Orthorhombic Zr2Pt2SiGe3 from first principles

This crystal was built from TiPtSi2 (Pmc21; itself made from TiSi by substitution) by replacing Ti by Zr, then replacing 75% of the Si by Ge in an ordered pattern.

How was it computed?
VASP relaxed the cell in LDA, with PBE PAW potentials (Si, Ge_d, Zr_sv, Pt), a 500 eV cutoff, Gaussian smearing of 0.1 eV. A copy was also relaxed with the machine-learned potential MACE-MPA-0.

Computing times, on virtual CPUs of a shared server
Method | k-points | One run
LDA (VASP) | 5×10×7 | 3.3 min on 1 CPU
MACE-MPA-0 | n/a | under 1 s on 1 CPU
One run is the wall time to compute the 8-atom cell from scratch, at fixed geometry with those k-points, plus any analysis of its bands, orbitals and charges, which differs between methods.

A machine-learned potential finds that this structure, once disturbed, distorts and gains at least 62 meV per atom. The density of states is a broadened average over interpolated bands, and can be 20% or more from the value at the Fermi level itself.

What does the calculation predict?
Method | Formation energy (eV/atom) | Volume per atom (Å³) | Bulk modulus (GPa) | Density of states within 0.4 eV of E_F (states/eV per atom)
LDA | −0.669 | 16.53 | n/a | 0.50
MACE-MPA-0 | −0.628 | 17.39 | 130 | n/a

It has no band gap in LDA, and the states at the Fermi level are mainly Zr d and Pt d.

What is known of its stability?
At 0 K, MACE-MPA-0 finds a vibration that is very soft or unstable.

Where are the atoms?
The crystal is orthorhombic (Pmm2). Its primitive cell in extended XYZ format, in Å:
8
Lattice="0 0 -7.4475 3.6833 0 0 0 -4.8194 0" pbc="T T T"
Si 0 -2.746 -3.724
Ge 1.842 -0.596 -3.724
Ge 1.842 -4.145 0
Ge 0 -2.065 0
Zr 0 -0.002 -1.855
Zr 0 -0.002 -5.592
Pt 1.842 -2.451 -5.484
Pt 1.842 -2.451 -1.963